PN2Cl5 (P1)

This crystal was modelled from PN2F5 (P1) by replacing F by Cl.

How was it computed?
We optimised the atoms and lattice with plane-wave rVV10 in our DFT code. For comparison we relaxed it with the hybrid HSE06+D3(BJ) (our DFT code) and the machine-learned potential PET-MAD-S 1.6+D3(BJ).

Computing times, on virtual CPUs of a shared AMD EPYC server
Method | k-points | One run
rVV10 (our DFT code) | 5×4×5 | 57 s on 1 CPU
r2SCAN+D3(BJ) (our DFT code) | 5×4×5 | 28 s on 1 CPU
DD-RSH-CAM (VASP) | 3×2×3 | not given
HSE06+D3(BJ) (our DFT code) | 3×3×3 | 60 s on 1 CPU
PET-MAD-S 1.6+D3(BJ) | n/a | under 1 s on 1 CPU
One run is the wall time to compute the 8-atom cell from scratch, at fixed geometry with those k-points, plus any analysis of its bands, orbitals and charges, which differs between methods. One run of DD-RSH-CAM (VASP) leaves out the run for its permittivity. Semilocal runs correct the energies, forces and stresses of HSE06+D3(BJ) (our DFT code) for a coarse k-mesh, and a single run's time leaves them out.

An atom moved by 1.0 Å as the cell relaxed, so its bonds may not be those that it was built with. The cell's proportions changed by 47% as it relaxed. The formation energy's elemental references include orthorhombic P. HSE06+D3(BJ) (our DFT code): In tests on layered crystals, this functional made a layer's own lattice about 1% too small, and put the layers about 3% too close. The HSE06+D3(BJ) k-mesh is coarse, which can put its gap about 0.05 eV off.

Where are the atoms?
The crystal is triclinic (P1). Its primitive cell in extended XYZ format, in Å:
8
Lattice="5.9027 -0.6353 -0.5551 1.1501 5.7005 0.5016 1.8089 1.2547 5.9294" pbc="T T T"
N 3.341 3.165 2.318
N 4.054 3.228 3.159
Cl 3.783 5.984 4.691
Cl 1.952 0.53 0.591
Cl 6.679 1.944 4.281
Cl 5.181 0.31 1.337
Cl 6.227 3.306 0.561
P 1.203 5.702 0.528

What is known of its stability?
At 0 K, rVV10 finds it unstable, with imaginary vibration at the zone centre (down to 50i cm⁻¹).

What does the calculation predict?
Property | Method and value
Band gap (eV) | rVV10 gives 2.37, HSE06+D3(BJ) gives 4.33
Formation energy (eV/atom) | rVV10 gives −0.542, HSE06+D3(BJ) gives −0.550, PET-MAD-S 1.6+D3(BJ) gives −0.597
Volume per atom (Å³) | rVV10 gives 25.56, HSE06+D3(BJ) gives 27.14, PET-MAD-S 1.6+D3(BJ) gives 26.25
Bulk modulus (GPa) | PET-MAD-S 1.6+D3(BJ) gives 6

In rVV10 the gap is indirect; the valence edge is mainly Cl p; the conduction edge is mainly Cl p and P s. The hybrid DD-RSH-CAM in the program VASP disagrees on the band gap, giving 6.22 eV.